Tetragonal Rh3Pt5 from first principles

The starting structure is a calculated one from the Alexandria database (agm003290608).

How was it computed?
We optimised the atoms and lattice with plane-wave r2SCAN in our DFT code, keeping the symmetry. We then ran the hybrid HSE06 (our DFT code) on the result. For comparison we relaxed it with PBEsol (our DFT code) and the machine-learned potential PET-OMAD-S.

Computing times, on virtual CPUs of a shared AMD EPYC server
Method | k-points | One run
r2SCAN (our DFT code) | 10×10×10 | 2.2 min on 1 CPU
r2SCAN (VASP) | 10×10×10 | not given
PBEsol (our DFT code) | 10×10×10 | 52 s on 2 CPUs
HSE06 (our DFT code) | 10×10×10 | 2.6 min on 16 CPUs
HSE12s (our DFT code) | 10×10×10 | 91 s on 16 CPUs
PET-OMAD-S | n/a | under 1 s on 1 CPU
One run is the wall time to compute the 8-atom cell from scratch, at fixed geometry with those k-points, plus any analysis of its bands, orbitals and charges, which differs between methods.

HSE06 tends to make a metal's bands too wide and its moments too large, so a GGA is often nearer to measurement. The density of states is a broadened average over interpolated bands, and can be 20% or more from the value at the Fermi level itself.

Where are the atoms?
{"space_group": "I-4m2 (No. 119)", "abc_angstrom": [3.885, 3.885, 15.584], "angles": [90, 90, 90], "sites": [["Rh", "2a", 0, 0, 0], ["Rh", "4f", 0, 0.5, 0.1225], ["Pt", "2b", 0, 0, 0.5], ["Pt", "4e", 0, 0, 0.2503], ["Pt", "4f", 0.5, 0, 0.123]]}

What does the calculation predict?
Property | r2SCAN | HSE06 | PBEsol | PET-OMAD-S
Formation energy (eV/atom) | −0.018 | n/a | −0.015 | −0.028
Volume per atom (Å³) | 14.70 | n/a | 14.45 | 14.40
Bulk modulus (GPa) | n/a | n/a | 291 | 268
Density of states at E_F (states/eV per atom) | 1.73 | 1.20 | 1.76 | n/a
Shear modulus (GPa) | n/a | n/a | 112 | 106
Debye temperature from elasticity (K) | n/a | n/a | 337 | 328
Highest phonon at Γ (cm⁻¹) | n/a | n/a | 219 | 218

It has no band gap in r2SCAN, and the states at the Fermi level are mainly Pt d and Rh d. It has none in HSE06 or HSE12s either.

What is known of its stability?
At 0 K, PBEsol finds no imaginary vibration at the zone centre.